Relaxed structures: ZrWC

The Zr and W atoms of ZrWC were arranged in different patterns on the sites that they share. All patterns used one cell of 12 atoms with 8 of these sites, and the atoms and the lattice relaxed.

ZrWC (Fmmm), relaxed in PBEsol (VASP):
{"group": "Fmmm", "cell": {"a": 5.042, "b": 7.721, "c": 7.987}, "sites": [["C", "8f", 0.25, 0.25, 0.25], ["W", "8i", 0, 0, 0.3252], ["Zr", "8h", 0, 0.1747, 0]]}

ZrWC (P42/mcm), unstable to distortion according to a learned potential, relaxed in PBEsol (VASP):
{"group": "P4_2/mcm", "cell": {"a": 5.521, "c": 5.14}, "sites": [["C", "4e", 0, 0.5, 0.25], ["W", "4j", 0.3269, 0.3269, 0.5], ["Zr", "4i", 0.1779, 0.1779, 0]]}
